Relaxed structures: Fe4CoAl2

In Fe4CoAl2 at 2 GPa, every Co atom was replaced by Mn, Ni, Pd or Pt. Each began in the structure of Fe4CoAl2, and the atoms and the lattice relaxed at 2 GPa within its symmetry.

Fe4MnAl2 (R-3m), at 2 GPa, spin-polarized, relaxed in PBEsol (VASP):
{"group": "R-3m", "cell": {"a": 4.028, "c": 17.215}, "sites": [["Al", "6c", 0, 0, 0.2813], ["Fe", "6c", 0, 0, 0.1388], ["Fe", "6c", 0, 0, 0.4312], ["Mn", "3a", 0, 0, 0]]}

Fe4NiAl2 (R-3m), at 2 GPa, spin-polarized, relaxed in PBEsol (VASP):
{"group": "R-3m", "cell": {"a": 3.964, "c": 17.343}, "sites": [["Al", "6c", 0, 0, 0.2842], ["Fe", "6c", 0, 0, 0.1417], ["Fe", "6c", 0, 0, 0.4327], ["Ni", "3a", 0, 0, 0]]}

Fe4PdAl2 (R-3m), at 2 GPa, spin-polarized, relaxed in PBEsol (VASP):
{"group": "R-3m", "cell": {"a": 4.025, "c": 17.953}, "sites": [["Al", "6c", 0, 0, 0.2801], ["Fe", "6c", 0, 0, 0.1438], ["Fe", "6c", 0, 0, 0.4349], ["Pd", "3a", 0, 0, 0]]}

Fe4PtAl2 (R-3m), at 2 GPa, spin-polarized, relaxed in PBEsol (VASP):
{"group": "R-3m", "cell": {"a": 4.033, "c": 18.01}, "sites": [["Al", "6c", 0, 0, 0.2797], ["Fe", "6c", 0, 0, 0.1438], ["Fe", "6c", 0, 0, 0.4349], ["Pt", "3a", 0, 0, 0]]}
